Relaxed structures: PbZrO3

A uniaxial stress strained PbZrO3 along [0001]. Positive strain is tensile. Indices refer to the conventional cell of the ordered crystal (R-3). The atoms and the rest of the lattice relaxed, so that the only stress is the imposed one.

PbZrO3 (R-3), relaxed in r2SCAN (VASP):
{"group": "R-3", "cell": {"a": 5.561, "c": 19.315}, "sites": [["O", "18f", 0.0023, 0.641, 0.9422], ["Pb", "6c", 0, 0, 0.115], ["Zr", "6c", 0, 0, 0.335]]}

PbZrO3 (R-3), relaxed in PBEsol (VASP):
{"group": "R-3", "cell": {"a": 5.577, "c": 17.943}, "sites": [["O", "18f", 0.0059, 0.6352, 0.9371], ["Pb", "6c", 0, 0, 0.1228], ["Zr", "6c", 0, 0, 0.3378]]}

PbZrO3 (R-3), +0.5% uniaxial strain along [0001], relaxed in r2SCAN (VASP):
{"group": "R-3", "cell": {"a": 5.559, "c": 19.41}, "sites": [["O", "18f", 0.0022, 0.6412, 0.9425], ["Pb", "6c", 0, 0, 0.1145], ["Zr", "6c", 0, 0, 0.3349]]}

PbZrO3 (R-3), +0.5% uniaxial strain along [0001], relaxed in PBEsol (VASP) (doubtful: it relaxed to a cell whose proportions differ from the given one's by over 8%):
{"group": "R-3", "cell": {"a": 5.575, "c": 17.986}, "sites": [["O", "18f", 0.0057, 0.6355, 0.9373], ["Pb", "6c", 0, 0, 0.1225], ["Zr", "6c", 0, 0, 0.3376]]}

PbZrO3 (R-3), +0.5% uniaxial strain along [0001], relaxed in HSE06 (VASP) (doubtful: it relaxed to a cell whose proportions differ from the given one's by over 8%):
{"group": "R-3", "cell": {"a": 5.52, "c": 21.767}, "sites": [["O", "18f", 0.0003, 0.3566, 0.9492], ["Pb", "6c", 0, 0, 0.1019], ["Zr", "6c", 0, 0, 0.3335]]}

PbZrO3 (R-3), +1% uniaxial strain along [0001], relaxed in r2SCAN (VASP):
{"group": "R-3", "cell": {"a": 5.557, "c": 19.506}, "sites": [["O", "18f", 0.002, 0.3606, 0.9428], ["Pb", "6c", 0, 0, 0.114], ["Zr", "6c", 0, 0, 0.3348]]}

PbZrO3 (R-3), +1% uniaxial strain along [0001], relaxed in PBEsol (VASP) (doubtful: it relaxed to a cell whose proportions differ from the given one's by over 8%):
{"group": "R-3", "cell": {"a": 5.571, "c": 18.076}, "sites": [["O", "18f", 0.0054, 0.3694, 0.9377], ["Pb", "6c", 0, 0, 0.122], ["Zr", "6c", 0, 0, 0.3373]]}

PbZrO3 (R-3), +1% uniaxial strain along [0001], relaxed in HSE06 (VASP) (doubtful: it relaxed to a cell whose proportions differ from the given one's by over 8%):
{"group": "R-3", "cell": {"a": 5.52, "c": 21.875}, "sites": [["O", "18f", 0.0003, 0.6438, 0.9494], ["Pb", "6c", 0, 0, 0.1014], ["Zr", "6c", 0, 0, 0.3335]]}

PbZrO3 (R-3), +1.5% uniaxial strain along [0001], relaxed in r2SCAN (VASP):
{"group": "R-3", "cell": {"a": 5.554, "c": 19.603}, "sites": [["O", "18f", 0.0019, 0.3603, 0.9431], ["Pb", "6c", 0, 0, 0.1135], ["Zr", "6c", 0, 0, 0.3347]]}

PbZrO3 (R-3), +1.5% uniaxial strain along [0001], relaxed in PBEsol (VASP) (doubtful: it relaxed to a cell whose proportions differ from the given one's by over 8%):
{"group": "R-3", "cell": {"a": 5.568, "c": 18.165}, "sites": [["O", "18f", 0.0051, 0.6365, 0.938], ["Pb", "6c", 0, 0, 0.1215], ["Zr", "6c", 0, 0, 0.3371]]}

PbZrO3 (R-3), +1.5% uniaxial strain along [0001], relaxed in HSE06 (VASP) (doubtful: it relaxed to a cell whose proportions differ from the given one's by over 8%):
{"group": "R-3", "cell": {"a": 5.519, "c": 21.983}, "sites": [["O", "18f", 0.0003, 0.6439, 0.9497], ["Pb", "6c", 0, 0, 0.1009], ["Zr", "6c", 0, 0, 0.3335]]}

PbZrO3 (R-3), +1.5% uniaxial strain along [0001], other dimensions held, relaxed in r2SCAN (VASP):
{"group": "R-3", "cell": {"a": 5.561, "c": 19.603}, "sites": [["O", "18f", 0.0019, 0.6416, 0.9431], ["Pb", "6c", 0, 0, 0.1133], ["Zr", "6c", 0, 0, 0.3347]]}

PbZrO3 (R-3), +1.5% uniaxial strain along [0001], other dimensions held, relaxed in PBEsol (VASP) (doubtful: it relaxed to a cell whose proportions differ from the given one's by over 8%):
{"group": "R-3", "cell": {"a": 5.578, "c": 18.165}, "sites": [["O", "18f", 0.005, 0.3687, 0.9382], ["Pb", "6c", 0, 0, 0.1211], ["Zr", "6c", 0, 0, 0.337]]}

PbZrO3 (R-3), +1.5% uniaxial strain along [0001], other dimensions held, relaxed in HSE06 (VASP) (doubtful: it relaxed to a cell whose proportions differ from the given one's by over 8%):
{"group": "R-3", "cell": {"a": 5.521, "c": 21.983}, "sites": [["O", "18f", 0.0003, 0.3565, 0.9497], ["Pb", "6c", 0, 0, 0.1009], ["Zr", "6c", 0, 0, 0.3335]]}
